Relaxed structures: MgB2GeN4

Hydrostatic pressure was applied to MgB2GeN4. The atoms and the lattice relaxed at each pressure.

MgB2GeN4 (I-42m), relaxed in PBEsol+D3(BJ)-ATM (our DFT code):
{"group": "I-42m", "cell": {"a": 3.988, "c": 8.401}, "sites": [["B", "4d", 0, 0.5, 0.25], ["Ge", "2b", 0, 0, 0.5], ["Mg", "2a", 0, 0, 0], ["N", "8i", 0.2398, 0.2398, 0.6509]]}

MgB2GeN4 (I-42m), relaxed in TM (VASP):
{"group": "I-42m", "cell": {"a": 4.005, "c": 8.445}, "sites": [["B", "4d", 0, 0.5, 0.25], ["Ge", "2b", 0, 0, 0.5], ["Mg", "2a", 0, 0, 0], ["N", "8i", 0.2401, 0.2401, 0.6507]]}

MgB2GeN4 (I-42m), at 4 GPa, relaxed in r2SCAN (our DFT code):
{"group": "I-42m", "cell": {"a": 3.991, "c": 8.373}, "sites": [["B", "4d", 0, 0.5, 0.25], ["Ge", "2b", 0, 0, 0.5], ["Mg", "2a", 0, 0, 0], ["N", "8i", 0.2396, 0.2396, 0.65]]}

MgB2GeN4 (I-42m), at 4 GPa, relaxed in PBEsol (VASP):
{"group": "I-42m", "cell": {"a": 3.984, "c": 8.39}, "sites": [["B", "4d", 0, 0.5, 0.25], ["Ge", "2b", 0, 0, 0.5], ["Mg", "2a", 0, 0, 0], ["N", "8i", 0.2395, 0.2395, 0.6509]]}

MgB2GeN4 (I-42m), at 4 GPa, relaxed in TM (VASP):
{"group": "I-42m", "cell": {"a": 3.982, "c": 8.409}, "sites": [["B", "4d", 0, 0.5, 0.25], ["Ge", "2b", 0, 0, 0.5], ["Mg", "2a", 0, 0, 0], ["N", "8i", 0.2403, 0.2403, 0.6508]]}

MgB2GeN4 (I-42m), at 8 GPa, relaxed in r2SCAN (our DFT code):
{"group": "I-42m", "cell": {"a": 3.969, "c": 8.342}, "sites": [["B", "4d", 0, 0.5, 0.25], ["Ge", "2b", 0, 0, 0.5], ["Mg", "2a", 0, 0, 0], ["N", "8i", 0.2398, 0.2398, 0.6501]]}

MgB2GeN4 (I-42m), at 8 GPa, relaxed in PBEsol (VASP):
{"group": "I-42m", "cell": {"a": 3.962, "c": 8.359}, "sites": [["B", "4d", 0, 0.5, 0.25], ["Ge", "2b", 0, 0, 0.5], ["Mg", "2a", 0, 0, 0], ["N", "8i", 0.2397, 0.2397, 0.651]]}

MgB2GeN4 (I-42m), at 8 GPa, relaxed in TM (VASP):
{"group": "I-42m", "cell": {"a": 3.958, "c": 8.379}, "sites": [["B", "4d", 0, 0.5, 0.25], ["Ge", "2b", 0, 0, 0.5], ["Mg", "2a", 0, 0, 0], ["N", "8i", 0.2405, 0.2405, 0.6509]]}

MgB2GeN4 (I-42m), at 16 GPa, relaxed in r2SCAN (our DFT code):
{"group": "I-42m", "cell": {"a": 3.929, "c": 8.285}, "sites": [["B", "4d", 0, 0.5, 0.25], ["Ge", "2b", 0, 0, 0.5], ["Mg", "2a", 0, 0, 0], ["N", "8i", 0.2402, 0.2402, 0.6502]]}

MgB2GeN4 (I-42m), at 16 GPa, relaxed in PBEsol (VASP):
{"group": "I-42m", "cell": {"a": 3.922, "c": 8.302}, "sites": [["B", "4d", 0, 0.5, 0.25], ["Ge", "2b", 0, 0, 0.5], ["Mg", "2a", 0, 0, 0], ["N", "8i", 0.2401, 0.2401, 0.6511]]}

MgB2GeN4 (I-42m), at 16 GPa, relaxed in PBEsol+D3(BJ)-ATM (our DFT code):
{"group": "I-42m", "cell": {"a": 3.903, "c": 8.283}, "sites": [["B", "4d", 0, 0.5, 0.25], ["Ge", "2b", 0, 0, 0.5], ["Mg", "2a", 0, 0, 0], ["N", "8i", 0.2406, 0.2406, 0.6512]]}

MgB2GeN4 (I-42m), at 16 GPa, relaxed in TM (VASP):
{"group": "I-42m", "cell": {"a": 3.919, "c": 8.324}, "sites": [["B", "4d", 0, 0.5, 0.25], ["Ge", "2b", 0, 0, 0.5], ["Mg", "2a", 0, 0, 0], ["N", "8i", 0.2408, 0.2408, 0.6511]]}
